Crystal record: Au2Ag3 (Fdd2)

The starting structure is a calculated one from the Alexandria database (agm003207297).

Method
The geometry is from r2SCAN (our DFT code, 500 eV cutoff) under symmetry constraints. Values from PBEsol (our DFT code) and the machine-learned potential PET-OMAD-S follow a separate relaxation.

Computing times, on virtual CPUs of a shared Intel Xeon server
Method | k-points | One run
r2SCAN (our DFT code) | 7×7×7 | 3.5 min on 1 CPU
r2SCAN (VASP) | 7×7×7 | not given
PBEsol (our DFT code) | 7×7×7 | 2.2 min on 1 CPU
MS-PBEl (VASP) | 7×7×7 | not given
r2SCAN+SOC (our DFT code) | 7×7×7 | 3.2 min on 4 CPUs
HSE06 (our DFT code) | 7×7×7 | 86 s on 16 CPUs
HSEsol (our DFT code) | 7×7×7 | 1.7 min on 16 CPUs
PET-OMAD-S | n/a | under 1 s on 1 CPU
One run is the wall time to compute the 10-atom cell from scratch, at fixed geometry with those k-points, plus any analysis of its bands, orbitals and charges, which differs between methods.

The density of states is a broadened average over interpolated bands, and can be 20% or more from the value at the Fermi level itself.

Structure
The crystal is orthorhombic (Fdd2). Its primitive cell in extended XYZ format, in Å:
10
Lattice="0 0 5.0925 -4.9251 0 -2.5463 0 -7.0281 -2.5463" pbc="T T T"
Ag 0 0 5.075
Ag -2.463 -3.514 1.255
Ag -0.314 -5.637 0.06
Ag -4.611 -1.391 0.06
Ag -2.149 -2.123 -1.213
Ag -2.776 -4.905 -1.213
Au -0.183 -4.182 2.747
Au -4.742 -2.846 -2.346
Au -2.28 -0.668 1.473
Au -2.646 -6.36 -3.619

Stability
At 0 K, PBEsol finds a vibration that is very soft or unstable.

Properties
Method | Formation energy (eV/atom) | Volume per atom (Å³) | Density of states at E_F (states/eV per atom) | Highest phonon at Γ (cm⁻¹)
r2SCAN | −0.031 | 17.63 | 0.26 | n/a
PBEsol | −0.005 | 17.00 | 0.29 | 171
PET-OMAD-S | 0.003 | 16.94 | n/a | 171

It has no band gap in r2SCAN. It has none in HSE06 or HSEsol either.